Relaxed structures: Y3Sc2AlN6

One point defect at a time was put into Y3Sc2AlN6: N vacancy (site 1 of 6); N vacancy (site 5 of 6); Sc-on-Y antisite (site 2 of 3). The perfect cell has 36 atoms. Its lattice was held, and the atoms relaxed.

Y3Sc2AlN6 (P3m1), relaxed in r2SCAN (VASP):
{"group": "P3m1", "cell": {"a": 3.29, "c": 16.007}, "sites": [["Al", "1a", 0, 0, 0.9966], ["N", "1a", 0, 0, 0.2456], ["N", "1a", 0, 0, 0.7479], ["N", "1b", "1/3", "2/3", 0.0659], ["N", "1b", "1/3", "2/3", 0.587], ["N", "1c", "2/3", "1/3", 0.4262], ["N", "1c", "2/3", "1/3", 0.9273], ["Sc", "1a", 0, 0, 0.5069], ["Sc", "1c", "2/3", "1/3", 0.6672], ["Y", "1b", "1/3", "2/3", 0.3361], ["Y", "1b", "1/3", "2/3", 0.8382], ["Y", "1c", "2/3", "1/3", 0.155]]}

A neutral N vacancy (site 1 of 6) in Y3Sc2AlN6 (P3m1), 36-atom cell, relaxed in r2SCAN (VASP):
{"group": "P31m", "cell": {"a": 5.699, "c": 16.007}, "sites": [["Al", "3c", 0, 0.3693, 0.0063], ["N", "1a", 0, 0, 0.412], ["N", "2b", "1/3", "2/3", 0.4122], ["N", "2b", "1/3", "2/3", 0.935], ["N", "3c", 0, 0.3325, 0.2512], ["N", "3c", 0, 0.3345, 0.7555], ["N", "3c", 0, 0.6668, 0.071], ["N", "3c", 0, 0.667, 0.5733], ["Sc", "3c", 0, 0.3337, 0.4933], ["Sc", "3c", 0, 0.6682, 0.3347], ["Y", "1a", 0, 0, 0.1604], ["Y", "1a", 0, 0, 0.6623], ["Y", "2b", "1/3", "2/3", 0.1676], ["Y", "2b", "1/3", "2/3", 0.6615], ["Y", "3c", 0, 0.6598, 0.841]]}

A neutral N vacancy (site 1 of 6) in Y3Sc2AlN6 (P3m1), 36-atom cell, relaxed in PBE (VASP):
{"group": "P31m", "cell": {"a": 5.718, "c": 16.031}, "sites": [["Al", "3c", 0, 0.3679, 0.0064], ["N", "1a", 0, 0, 0.412], ["N", "2b", "1/3", "2/3", 0.4123], ["N", "2b", "1/3", "2/3", 0.9343], ["N", "3c", 0, 0.3327, 0.2512], ["N", "3c", 0, 0.3349, 0.7555], ["N", "3c", 0, 0.6671, 0.5733], ["N", "3c", 0, 0.6676, 0.071], ["Sc", "3c", 0, 0.3337, 0.4934], ["Sc", "3c", 0, 0.6681, 0.3349], ["Y", "1a", 0, 0, 0.1611], ["Y", "1a", 0, 0, 0.6621], ["Y", "2b", "1/3", "2/3", 0.1678], ["Y", "2b", "1/3", "2/3", 0.6614], ["Y", "3c", 0, 0.6593, 0.8408]]}

A neutral N vacancy (site 5 of 6) in Y3Sc2AlN6 (P3m1), 36-atom cell, relaxed in r2SCAN (VASP):
{"group": "P31m", "cell": {"a": 5.699, "c": 16.007}, "sites": [["Al", "1a", 0, 0, 0.0026], ["Al", "2b", "1/3", "2/3", 0.0004], ["N", "1a", 0, 0, 0.7552], ["N", "2b", "1/3", "2/3", 0.2514], ["N", "2b", "1/3", "2/3", 0.7553], ["N", "3c", 0, 0.3319, 0.0745], ["N", "3c", 0, 0.334, 0.5729], ["N", "3c", 0, 0.6655, 0.9363], ["N", "3c", 0, 0.6676, 0.4109], ["Sc", "1a", 0, 0, 0.493], ["Sc", "2b", "1/3", "2/3", 0.4963], ["Sc", "3c", 0, 0.3514, 0.3366], ["Y", "3c", 0, 0.333, 0.843], ["Y", "3c", 0, 0.6576, 0.1588], ["Y", "3c", 0, 0.667, 0.6637]]}

A neutral N vacancy (site 5 of 6) in Y3Sc2AlN6 (P3m1), 36-atom cell, relaxed in PBE (VASP):
{"group": "P31m", "cell": {"a": 5.718, "c": 16.031}, "sites": [["Al", "1a", 0, 0, 0.0026], ["Al", "2b", "1/3", "2/3", 0.0004], ["N", "1a", 0, 0, 0.7551], ["N", "2b", "1/3", "2/3", 0.2515], ["N", "2b", "1/3", "2/3", 0.7552], ["N", "3c", 0, 0.3321, 0.0749], ["N", "3c", 0, 0.334, 0.5729], ["N", "3c", 0, 0.6655, 0.936], ["N", "3c", 0, 0.6673, 0.4109], ["Sc", "1a", 0, 0, 0.4929], ["Sc", "2b", "1/3", "2/3", 0.4964], ["Sc", "3c", 0, 0.3524, 0.3367], ["Y", "3c", 0, 0.333, 0.8427], ["Y", "3c", 0, 0.6574, 0.1589], ["Y", "3c", 0, 0.667, 0.6636]]}

A neutral Sc-on-Y antisite (site 2 of 3) in Y3Sc2AlN6 (P3m1), 36-atom cell, relaxed in r2SCAN (VASP):
{"group": "P31m", "cell": {"a": 5.699, "c": 16.007}, "sites": [["Al", "3c", 0, 0.3335, 0.0023], ["N", "1a", 0, 0, 0.4145], ["N", "1a", 0, 0, 0.9325], ["N", "2b", "1/3", "2/3", 0.4147], ["N", "2b", "1/3", "2/3", 0.9325], ["N", "3c", 0, 0.3252, 0.7517], ["N", "3c", 0, 0.3335, 0.2527], ["N", "3c", 0, 0.6667, 0.0721], ["N", "3c", 0, 0.6765, 0.5766], ["Sc", "1a", 0, 0, 0.6643], ["Sc", "3c", 0, 0.3299, 0.4953], ["Sc", "3c", 0, 0.6659, 0.3338], ["Y", "1a", 0, 0, 0.1619], ["Y", "2b", "1/3", "2/3", 0.1618], ["Y", "2b", "1/3", "2/3", 0.6636], ["Y", "3c", 0, 0.6675, 0.8428]]}

A neutral Sc-on-Y antisite (site 2 of 3) in Y3Sc2AlN6 (P3m1), 36-atom cell, relaxed in PBE (VASP):
{"group": "P31m", "cell": {"a": 5.718, "c": 16.031}, "sites": [["Al", "3c", 0, 0.3334, 0.0022], ["N", "1a", 0, 0, 0.4146], ["N", "1a", 0, 0, 0.9321], ["N", "2b", "1/3", "2/3", 0.4147], ["N", "2b", "1/3", "2/3", 0.9321], ["N", "3c", 0, 0.3254, 0.7515], ["N", "3c", 0, 0.3335, 0.2528], ["N", "3c", 0, 0.6667, 0.0725], ["N", "3c", 0, 0.6764, 0.5766], ["Sc", "1a", 0, 0, 0.6642], ["Sc", "3c", 0, 0.3298, 0.4953], ["Sc", "3c", 0, 0.6658, 0.3339], ["Y", "1a", 0, 0, 0.1621], ["Y", "2b", "1/3", "2/3", 0.1619], ["Y", "2b", "1/3", "2/3", 0.6635], ["Y", "3c", 0, 0.6675, 0.8426]]}
